Relaxed structures: Cu2Al3

One point defect at a time was put into Cu2Al3: Al-on-Cu antisite; C interstitial; O interstitial. The perfect cell has 30 atoms. Its lattice was held, and the atoms relaxed.

A neutral Al-on-Cu antisite in Cu2Al3 (P-3m1), 30-atom cell, relaxed in PBE (VASP):
{"group": "P31m", "cell": {"a": 7.178, "c": 10.091}, "sites": [["Al", "1a", 0, 0, 0.1733], ["Al", "1a", 0, 0, 0.4253], ["Al", "1a", 0, 0, 0.6888], ["Al", "2b", "1/3", "2/3", 0.1714], ["Al", "2b", "1/3", "2/3", 0.6749], ["Al", "3c", 0, 0.3356, 0.8246], ["Al", "3c", 0, 0.3435, 0.3202], ["Al", "3c", 0, 0.6527, 0.5074], ["Al", "3c", 0, 0.6646, 0.9987], ["Cu", "1a", 0, 0, 0.9267], ["Cu", "2b", "1/3", "2/3", 0.4169], ["Cu", "2b", "1/3", "2/3", 0.917], ["Cu", "3c", 0, 0.3214, 0.5798], ["Cu", "3c", 0, 0.3325, 0.0778]]}
